Relaxed structures: MgO

A uniaxial stress strained MgO along [1-100]. Positive strain is tensile. The atoms and the rest of the lattice relaxed, so that the only stress is the imposed one.

MgO (P63mc), -0.8% uniaxial strain along [1-100], relaxed in PBEsol (VASP):
{"group": "Cmc2_1", "cell": {"a": 3.305, "b": 5.672, "c": 5.045}, "sites": [["Mg", "4a", 0, 0.3328, 0.995], ["O", "4a", 0, 0.3325, 0.6004]]}

MgO (P63mc), -1.6% uniaxial strain along [1-100], relaxed in PBEsol (VASP):
{"group": "Cmc2_1", "cell": {"a": 3.312, "b": 5.626, "c": 5.068}, "sites": [["Mg", "4a", 0, 0.3321, 0.9939], ["O", "4a", 0, 0.3315, 0.6015]]}

MgO (P63mc), -2.4% uniaxial strain along [1-100], relaxed in PBEsol (VASP):
{"group": "Cmc2_1", "cell": {"a": 3.321, "b": 5.58, "c": 5.086}, "sites": [["Mg", "4a", 0, 0.3314, 0.9931], ["O", "4a", 0, 0.3305, 0.6023]]}

MgO (P63mc), -2.4% uniaxial strain along [1-100], other dimensions held, relaxed in PBEsol (VASP):
{"group": "Cmc2_1", "cell": {"a": 3.301, "b": 5.58, "c": 5.016}, "sites": [["Mg", "4a", 0, 0.3317, 0.9948], ["O", "4a", 0, 0.3311, 0.6006]]}
